Relaxed structures: MnFePd3Ni3

Biaxial strain was applied to MnFePd3Ni3 in the (001) plane. Positive strain is tensile. The atoms and the rest of the lattice relaxed, so that the only stress is the imposed one.

MnFePd3Ni3 (P-4m2), -2% biaxial strain in the (001) plane, spin-polarized, relaxed in PBEsol (VASP):
{"group": "P-4m2", "cell": {"a": 3.605, "c": 7.571}, "sites": [["Fe", "1a", 0, 0, 0], ["Mn", "1d", 0, 0, 0.5], ["Ni", "1b", 0.5, 0.5, 0], ["Ni", "2g", 0, 0.5, 0.2335], ["Pd", "1c", 0.5, 0.5, 0.5], ["Pd", "2g", 0, 0.5, 0.7623]]}

MnFePd3Ni3 (P-4m2), +2% biaxial strain in the (001) plane, spin-polarized, relaxed in PBEsol (VASP):
{"group": "P-4m2", "cell": {"a": 3.753, "c": 7.231}, "sites": [["Fe", "1a", 0, 0, 0], ["Mn", "1d", 0, 0, 0.5], ["Ni", "1b", 0.5, 0.5, 0], ["Ni", "2g", 0, 0.5, 0.2326], ["Pd", "1c", 0.5, 0.5, 0.5], ["Pd", "2g", 0, 0.5, 0.7637]]}

MnFePd3Ni3 (P-4m2), +2% biaxial strain in the (001) plane, other dimensions held, spin-polarized, relaxed in PBEsol (VASP):
{"group": "P-4m2", "cell": {"a": 3.753, "c": 7.404}, "sites": [["Fe", "1a", 0, 0, 0], ["Mn", "1d", 0, 0, 0.5], ["Ni", "1b", 0.5, 0.5, 0], ["Ni", "2g", 0, 0.5, 0.2319], ["Pd", "1c", 0.5, 0.5, 0.5], ["Pd", "2g", 0, 0.5, 0.7638]]}
